Relaxed structures: TiNbO4

One point defect at a time was put into TiNbO4: Ti vacancy; Nb vacancy. The perfect cell has 30 atoms. Its lattice was held, and the atoms relaxed.

A neutral Ti vacancy in TiNbO4 (I-4m2), 30-atom cell, spin-polarized, relaxed in PBE (VASP):
{"group": "I-4", "cell": {"a": 8.777, "c": 9.791}, "sites": [["Nb", "2d", 0, 0.5, 0.75], ["Nb", "8g", 0.0969, 0.8071, 0.2328], ["O", "4e", 0, 0, 0.2292], ["O", "4f", 0, 0.5, 0.546], ["O", "8g", 0.0916, 0.2946, 0.29], ["O", "8g", 0.097, 0.2982, 0.7091], ["O", "8g", 0.1051, 0.8008, 0.46], ["O", "8g", 0.1069, 0.7815, 0.0448], ["Ti", "8g", 0.0948, 0.291, 0.4983]]}

A neutral Nb vacancy in TiNbO4 (I-4m2), 30-atom cell, spin-polarized, relaxed in PBE (VASP):
{"group": "I-4", "cell": {"a": 8.777, "c": 9.791}, "sites": [["Nb", "8g", 0.1076, 0.8001, 0.2549], ["O", "4e", 0, 0, 0.2058], ["O", "4f", 0, 0.5, 0.5074], ["O", "8g", 0.0885, 0.7949, 0.4585], ["O", "8g", 0.0997, 0.8034, 0.0433], ["O", "8g", 0.1031, 0.2895, 0.6971], ["O", "8g", 0.1057, 0.2993, 0.2891], ["Ti", "2a", 0, 0, 0], ["Ti", "8g", 0.0931, 0.3157, 0.5071]]}
